Computed properties of Zn5S4Te (R-3m)

Zn5S4Te was modelled from Mg5S4Te (R-3m; itself made from MgS by substitution) by replacing Mg by Zn.

How was it computed?
The geometry is from PBEsol (VASP, 450 eV cutoff) under symmetry constraints. Values from the machine-learned potential PET-MAD-S 1.6 follow a separate relaxation.

Computing times, on virtual CPUs of a shared server
Method | k-points | One run
PBEsol (VASP) | 10×10×10 | 2.7 min on 4 CPUs
PET-MAD-S 1.6 | n/a | under 1 s on 1 CPU
One run is the wall time to compute the 10-atom cell from scratch, at fixed geometry with those k-points, plus any analysis of its bands, orbitals and charges, which differs between methods.

A machine-learned potential finds that this structure, once disturbed, distorts and gains at least 83 meV per atom. The density of states is a broadened average over interpolated bands, and can be 20% or more from the value at the Fermi level itself. The formation energy's elemental references include the S8 molecule.

What does the calculation predict?
Formation energy (eV/atom): PBEsol gives −0.454, PET-MAD-S 1.6 gives −0.593
Volume per atom (Å³): PBEsol gives 17.13, PET-MAD-S 1.6 gives 17.54
Density of states at E_F (states/eV per atom): PBEsol gives 0.16

It has no band gap in PBEsol, and the states at the Fermi level are mainly Te p and Zn s.

What is known of its stability?
At 0 K, PET-MAD-S 1.6 finds it unstable against strain.

Where are the atoms?
The crystal is trigonal (R-3m). Its primitive cell in extended XYZ format, in Å:
10
Lattice="-3.6067 0 0 -1.8034 -3.1235 0 0 -2.0824 15.2079" pbc="T T T"
Zn -3.607 -2.082 1.946
Zn -1.803 -3.124 13.262
Zn -3.607 -2.082 10.423
Zn -1.803 -1.041 7.604
Zn -1.803 -3.124 4.785
S -3.607 -4.165 11.958
S -1.803 -3.124 9.053
S -3.607 -2.082 6.155
S -1.803 -1.041 3.25
Te 0 0 0